Sr3BSbO3 (P63/mmc)

The starting structure is a calculated one, made by putting other elements into a structure from the Materials Project or the Crystallography Open Database and relaxing it with the learned potential PET-OMat.

Method
r2SCAN: meta-GGA DFT (our DFT code), gave the structure
HSE06: hybrid DFT (our DFT code), at the r2SCAN geometry

Computing times, on virtual CPUs of a shared AMD EPYC server
Method | k-points | One run
r2SCAN (our DFT code) | 5×5×2 | 55 s on 1 CPU
mBJ (VASP) | 5×5×2 | not given
TASK (GPAW) | 5×5×2 | not given
HSE06 (our DFT code) | 3×3×1 | 53 s on 1 CPU
r2SCAN0+SOC (our DFT code) | 3×3×1 | 2.4 min on 4 CPUs
One run is the wall time to compute the 16-atom cell from scratch, at fixed geometry with those k-points, plus any analysis of its bands, orbitals and charges, which differs between methods.

Spin-orbit coupling is left out of the properties listed below, though the crystal holds Sb. For the thermal conductivity, force constants were fitted to randomly displaced supercells, with k-meshes of their own, for the phonons' Boltzmann equation with three-phonon, four-phonon and isotope scattering. The crystal is perfect, ordered and at its 0 K volume, and conduction and scattering by electrons are left out. With r2SCAN or PBEsol, half of about 90 measured crystals came within a fifth and nine in ten within a factor of 2, not counting the softest and most anharmonic, for which no value is given. Heat that tunnels between modes is added, by Wigner's formula. A learned potential lacks long-range dipole forces, and is typically 10 to 25% from DFT.

Structure
The crystal is hexagonal (P63/mmc). Its primitive cell in extended XYZ format, in Å:
16
Lattice="5.3448 0 0 -2.6724 4.6287 0 0 0 13.6709" pbc="T T T"
B 0 3.086 3.418
B 2.672 1.543 10.253
O 0 4.47 3.418
O 2.672 0.159 10.253
O 1.474 2.235 10.253
O 1.199 2.394 3.418
O -1.199 2.394 3.418
O 3.871 2.235 10.253
Sr 0 0 3.418
Sr 0 0 10.253
Sr 0 3.086 8.355
Sr 2.672 1.543 5.315
Sr 2.672 1.543 1.52
Sr 0 3.086 12.151
Sb 0 0 0
Sb 0 0 6.835

Properties
Method | Band gap (eV) | Formation energy (eV/atom) | Volume per atom (Å³) | Mean lattice thermal conductivity at 300 K (W/(m K))
r2SCAN | 2.59 | −2.589 | 21.14 | 2.99
HSE06 | 2.93 | n/a | n/a | n/a

In r2SCAN the gap is indirect; the valence edge is mainly Sb p; the conduction edge is mainly Sr d. The machine-learned potential PET-OMat-S disagrees on the mean lattice thermal conductivity at 300 K, giving 1.77 W/(m K).

Stability
At 0 K, r2SCAN finds no imaginary vibration at the zone centre.